Relaxed structures: Ga2O3

In Ga2O3, every Ga atom was replaced by Sc or In. Each began in the structure of Ga2O3, and the atoms and the lattice relaxed within its symmetry.

Sc2O3 (C2/m), held on the lattice of Ga2O3, relaxed in r2SCAN (our DFT code) (doubtful: a control may not isolate what it is meant to, or may not be quite as described):
{"group": "C2/m", "cell": {"a": 12.256, "b": 3.039, "c": 5.808, "beta": 103.8}, "sites": [["O", "4i", 0.0644, 0.5, 0.3732], ["O", "4i", 0.1, 0, 0.9584], ["O", "4i", 0.222, 0, 0.6771], ["Sc", "4i", 0.104, 0.5, 0.7483], ["Sc", "4i", 0.1555, 0, 0.2979]]}

Sc2O3 (C2/m), held on the lattice of Ga2O3, relaxed in PBEsol (our DFT code) (doubtful: a control may not isolate what it is meant to, or may not be quite as described):
{"group": "C2/m", "cell": {"a": 12.278, "b": 3.047, "c": 5.81, "beta": 103.72}, "sites": [["O", "4i", 0.0647, 0.5, 0.3734], ["O", "4i", 0.1002, 0, 0.958], ["O", "4i", 0.2218, 0, 0.6766], ["Sc", "4i", 0.1035, 0.5, 0.7478], ["Sc", "4i", 0.156, 0, 0.2984]]}

Sc2O3 (C2/m), held on the lattice of Ga2O3, relaxed in LDA (CP2K) (doubtful: a control may not isolate what it is meant to, or may not be quite as described):
{"group": "C2/m", "cell": {"a": 12.194, "b": 3.034, "c": 5.781, "beta": 103.73}, "sites": [["O", "4i", 0.0648, 0.5, 0.3735], ["O", "4i", 0.1001, 0, 0.9577], ["O", "4i", 0.2217, 0, 0.6759], ["Sc", "4i", 0.1036, 0.5, 0.7476], ["Sc", "4i", 0.1559, 0, 0.2982]]}
